Ta2AuAl (Cmm2)

This crystal was derived from Ta2AuZn (Cmm2) by replacing Zn by Al.

How was it computed?
r2SCAN: meta-GGA DFT (our DFT code), gave the structure
PBEsol: plane-wave DFT (our DFT code), relaxed for itself

Computing times, on virtual CPUs of a shared AMD EPYC server
Method | k-points | One run
r2SCAN (our DFT code) | 14×14×5 | 66 s on 1 CPU
PBEsol (our DFT code) | 14×14×5 | 31 s on 1 CPU
rSCAN (GPAW) | 14×14×5 | not given
TM (VASP) | 14×14×5 | not given
HSE06 (our DFT code) | 11×11×4 | 1.7 min on 2 CPUs
HSEsol+SOC (our DFT code) | 11×11×4 | 3.4 min on 8 CPUs
One run is the wall time to compute the 4-atom cell from scratch, at fixed geometry with those k-points, plus any analysis of its bands, orbitals and charges, which differs between methods.

The plasma energy is the unscreened one, from the bands' slopes on the Fermi surface, which was sampled on a fine grid of its own, and not on the k-mesh. It is not the plasmon's energy, which is shifted by transitions between bands. Among metals that have been measured, Drude fits to optical data mostly come within 10% of such values for simple and noble metals. They are up to about 40% lower for transition metals and their compounds, and lower still for strongly correlated ones. The mean over directions is a root mean square. Spin-orbit coupling can matter with Au and Ta: in tests on metals with 5d elements, it lowered the plasma energy by 5% typically and 17% at most. The resistivity is only the part that phonons cause in a perfect, ordered crystal, by the Boltzmann equation with harmonic phonons and no thermal expansion. In tests, half of 74 compounds measured 1.1 to 2 times r2SCAN's value, or 1.2 to 2.1 times PBEsol's, in part from their defects. A quarter measured more, carbides often several times as much, and a few about a third less than was computed. Spin-orbit coupling is left out, and can matter with Au or Ta: in tests with Ta, W, Re, Ir and Pt, leaving it out put the resistivity 4 to 36% low. The mean over directions is the inverse of the mean conductivity, and is near a polycrystal's value.

Where are the atoms?
The crystal is orthorhombic (Cmm2). Its primitive cell in fractional coordinates:
a, b, c = 2.852, 2.852, 8.403 Å; α, β, γ = 90°, 90°, 95.09°
Al 0.5 0.5 0.7497
Ta 0 0 0.9928
Ta 0.5 0.5 0.2641
Au 0 0 0.5217

What does the calculation predict?
Method | Formation energy (eV/atom) | Volume per atom (Å³) | Resistivity from phonons at 300 K (mean over directions), in μΩ cm | Drude plasma energy (mean over directions), in eV
r2SCAN | −0.183 | 17.02 | 32.0 | 4.20
PBEsol | −0.177 | 16.77 | 31.2 | 4.14

It has no band gap in r2SCAN, and the states at the Fermi level are mainly Ta d. It has none in HSE06 or HSEsol+SOC either. The machine-learned potential SevenNet-l3i5 has no result, as it relaxes the parent to another structure.

What is known of its stability?
At 0 K, r2SCAN finds no imaginary vibration in a supercell of 200 atoms.